Computed properties of La3Mo2N3O4 (Immm)

La3Mo2N3O4 was modelled from La3Ti2N3O4 (Immm) by replacing Ti by Mo.

We optimised the atoms and lattice with plane-wave PBE in VASP, keeping the symmetry. For comparison we relaxed it with the machine-learned potential PET-OMAD-S.

Computing times, on virtual CPUs of a shared server
Method | k-points | One run
PBE (VASP) | 8×8×8 | 3.4 min on 8 CPUs
r2SCAN (VASP) | 8×8×8 | 6.2 min on 8 CPUs
PET-OMAD-S | n/a | under 1 s on 1 CPU
One run is the wall time to compute the 12-atom cell from scratch, at fixed geometry with those k-points, plus any analysis of its bands, orbitals and charges, which differs between methods.

A machine-learned potential finds that this structure, once disturbed, distorts and gains at least 57 meV per atom. The density of states is a broadened average over interpolated bands, and can be 20% or more from the value at the Fermi level itself.

Property | PBE | PET-OMAD-S
Formation energy (eV/atom) | −2.037 | n/a
Volume per atom (Å³) | 13.78 | 13.45
Bulk modulus (GPa) | n/a | 174
Density of states within 0.4 eV of E_F (states/eV per atom) | 0.27 | n/a

It has no band gap in PBE, and the states at the Fermi level are mainly Mo d.

At 0 K, PET-OMAD-S finds it unstable, with imaginary vibration at the zone centre (down to 46i cm⁻¹).

The crystal is orthorhombic (Immm). Its primitive cell in POSCAR format:
La3Mo2N3O4
1.0
-4.0015 0 0
0 4.0291 0
2.0008 -2.0145 -10.2564
N O Mo La
3 4 2 3
Direct
0 0 0
0.1001 0.6001 0.2001
0.8999 0.3999 0.7999
0.397 0.897 0.7941
0.2052 0.2052 0.4103
0.7948 0.7948 0.5897
0.603 0.103 0.2059
0.093 0.093 0.186
0.907 0.907 0.814
0.5 0.5 0
0.3182 0.3182 0.6365
0.6818 0.6818 0.3635